Computed properties of Nb2Pt2S4Te3Se (P1)

This crystal was derived from TaPtS2Se2 (Cm; itself made from PtSe2 by substitution) by replacing Ta by Nb, then replacing 75% of the Se by Te in an ordered pattern.

Structure relaxed by r2SCAN+D3(BJ) in the program VASP. Relaxed separately: rev-vdW-DF2 (VASP).

Computing times, on virtual CPUs of a shared Intel Xeon server
Method | k-points | One run
r2SCAN+D3(BJ) (VASP) | 6×6×6 | 3.9 min on 12 CPUs
rev-vdW-DF2 (VASP) | 6×6×6 | 3.7 min on 16 CPUs
One run is the wall time to compute the 12-atom cell from scratch, at fixed geometry with those k-points, plus any analysis of its bands, orbitals and charges, which differs between methods.

The formation energy's elemental references include the S8 molecule. The density of states is a broadened average over interpolated bands, and can be 20% or more from the value at the Fermi level itself.

Triclinic, P1 (No. 1), with a = 6.990 Å, b = 7.011 Å, c = 7.145 Å, α = 104.5°, β = 105.0°, γ = 118.4°
S (0.969, 0.697, 0.169), (0.970, 0.694, 0.665), (0.531, 0.783, 0.329), (0.527, 0.796, 0.828)
Te (0.037, 0.287, 0.326), (0.035, 0.286, 0.834), (0.447, 0.196, 0.161)
Se (0.431, 0.216, 0.662)
Nb (0.569, 0.567, 0.545), (0.567, 0.568, 0.023)
Pt (0.958, 0.952, 0.978), (0.961, 0.957, 0.480)

Its r2SCAN+D3(BJ) energy of mixing from NbPtS2Se2 and NbPtS2Te2 in the Cm structure is −7 meV/atom.

Formation energy (eV/atom): r2SCAN+D3(BJ) gives −0.650, rev-vdW-DF2 gives −0.604
Volume per atom (Å³): r2SCAN+D3(BJ) gives 22.25, rev-vdW-DF2 gives 22.00
Density of states within 0.4 eV of E_F (states/eV per atom): r2SCAN+D3(BJ) gives 0.48, rev-vdW-DF2 gives 0.52

It has no band gap in r2SCAN+D3(BJ), and the states at the Fermi level are mainly Nb d and Pt d.